Computed properties of TaSi5Ge6 (P-4m2)

TaSi5Ge6 was built from SnSi5Ge6 (P-4m2; itself made from SiGe by substitution) by replacing Sn by Ta.

Method
GPAW relaxed the cell in PBEsol, with GPAW's PBE PAW data sets, plane waves to 550 eV, Gaussian smearing of 0.1 eV. A copy was also relaxed with the machine-learned potential PET-OMAD-S.

Computing times, on virtual CPUs of a shared server
Method | k-points | One run
PBEsol (GPAW) | 8×8×2 | 2.7 min on 2 CPUs
PET-OMAD-S | n/a | 2.5 s on 1 CPU
One run is the wall time to compute the 12-atom cell from scratch, at fixed geometry with those k-points, plus any analysis of its bands, orbitals and charges, which differs between methods.

The density of states is a broadened average over interpolated bands, and can be 20% or more from the value at the Fermi level itself.

Structure
The crystal is tetragonal, P-4m2 (No. 115), with a = 3.921 Å, c = 17.199 Å. Its sites are Si 2e (0, 0, 0.1616), 1b (1/2, 1/2, 0), 2f (1/2, 1/2, 0.3238); Ge 2g (0, 1/2, 0.0808), 2g (1/2, 0, 0.2425), 2g (0, 1/2, 0.4061); Ta 1d (0, 0, 1/2).

Properties
Property | Method and value
Formation energy (eV/atom) | PBEsol gives 0.269, PET-OMAD-S gives 0.234
Volume per atom (Å³) | PBEsol gives 22.04, PET-OMAD-S gives 21.78
Density of states within 0.4 eV of E_F (states/eV per atom) | PBEsol gives 0.33

It has no band gap in PBEsol, and the states at the Fermi level are mainly Ta d. The tight-binding model GFN1-xTB disagrees on the density of states within 0.4 eV of E_F, giving 0.60 states/eV per atom.

Stability
At 0 K, PET-OMAD-S finds it unstable against strain. In PBEsol it is unstable against its elements.